Relaxed structures: WMoS2Te2

In WMoS2Te2, every Mo atom was replaced by Ti, Nb or Re. Each began in the structure of WMoS2Te2, and the atoms and the lattice relaxed within its symmetry.

WTiS2Te2 (P-6m2), spin-polarized, relaxed in PBE+D3(BJ) (GPAW):
{"group": "P-6m2", "cell": {"a": 3.404, "c": 12.409}, "sites": [["S", "2h", "1/3", "2/3", 0.1186], ["Te", "2i", "2/3", "1/3", 0.3497], ["Ti", "1e", "2/3", "1/3", 0], ["W", "1d", "1/3", "2/3", 0.5]]}

WNbS2Te2 (P-6m2), relaxed in PBE+D3(BJ) (GPAW):
{"group": "P-6m2", "cell": {"a": 3.38, "c": 12.654}, "sites": [["Nb", "1e", "2/3", "1/3", 0], ["S", "2h", "1/3", "2/3", 0.1213], ["Te", "2i", "2/3", "1/3", 0.3513], ["W", "1d", "1/3", "2/3", 0.5]]}
